ScNiC2 (Amm2)

The starting structure is a calculated one from the Alexandria database (agm005750670).

Structure relaxed by r2SCAN in our DFT code. Relaxed separately: the hybrid HSE06 (our DFT code).

Computing times, on virtual CPUs of a shared AMD EPYC server
Method | k-points | One run
r2SCAN (our DFT code) | 11×10×10 | 44 s on 1 CPU
r2SCAN (VASP) | 11×10×10 | not given
r2SCAN (our DFT code, second run) | 11×10×10 | 26 s on 1 CPU
TM (VASP) | 11×10×10 | not given
HSE06 (our DFT code) | 9×8×8 | 46 s on 2 CPUs
PBEsol+DMFT (w2dynamics) | 18×16×16 | not given
One run is the wall time to compute the 4-atom cell from scratch, at fixed geometry with those k-points, plus any analysis of its bands, orbitals and charges, which differs between methods. DMFT's k-points and times are for primitive cells, which can have fewer atoms, and one run covers its bands and all the iterations of its loop.

The properties listed below are for a state with no moment on Ni. The formation energy's elemental references include diamond-cubic C. The plasma energy is the unscreened one, from the bands' slopes on the Fermi surface, which was sampled on a fine grid of its own, and not on the k-mesh. It is not the plasmon's energy, which is shifted by transitions between bands. Among metals that have been measured, Drude fits to optical data mostly come within 10% of such values for simple and noble metals. They are up to about 40% lower for transition metals and their compounds, and lower still for strongly correlated ones. The mean over directions is a root mean square. The product ρλ of resistivity and mean free path follows from the Fermi surface alone, which was sampled on a fine grid of its own, and not on the k-mesh. It assumes one mean free path λ for all electrons, and gives neither ρ nor λ by itself. The smaller it is, the less resistivity a thin film's or wire's surfaces add. As a guide to real films it is rough: among metals that have been measured, fits to resistivity against thickness match it for some, and are larger for most, at times tenfold. The mean over directions is a harmonic one. HSE06 tends to make a metal's bands too wide and its moments too large, so a GGA is often nearer to measurement.

The crystal is orthorhombic (Amm2). Its primitive cell in JSON:
{"lattice_angstrom": [[3.2823, 0.0, 0.0], [0.0, 2.2146, 2.9096], [0.0, -2.2146, 2.9096]], "species": ["C", "C", "Sc", "Ni"], "fractional": [[0.5, 0.144, 0.4521], [0.5, 0.4521, 0.144], [0.0, 0.0006, 0.0006], [0.5, 0.6098, 0.6098]]}

At 0 K, PBEsol in our DFT code finds an imaginary vibration in a supercell of 256 atoms, which may only come from too few k-points, though HSE06 finds no imaginary vibration at the zone centre.

Property | Method and value
Formation energy (eV/atom) | r2SCAN gives −0.456, HSE06 gives −0.396
Volume per atom (Å³) | r2SCAN gives 10.57, HSE06 gives 10.50
Drude plasma energy (mean over directions), in eV | r2SCAN gives 3.10
Resistivity times mean free path, ρλ (mean over directions), in 10⁻¹⁶ Ω m² | r2SCAN gives 20.4

It has no band gap in r2SCAN, and the states at the Fermi level are mainly Sc d and Ni d. It has none in HSE06 either. Dynamical mean-field theory (PBEsol+DMFT in w2dynamics; U = 8.5 eV and J = 0.93 eV on Ni d) describes the paramagnet at 600 K. Such results depend on U and J. The paramagnet is a Fermi liquid. It has a mass enhancement of 1.1 and no large unscreened d moment.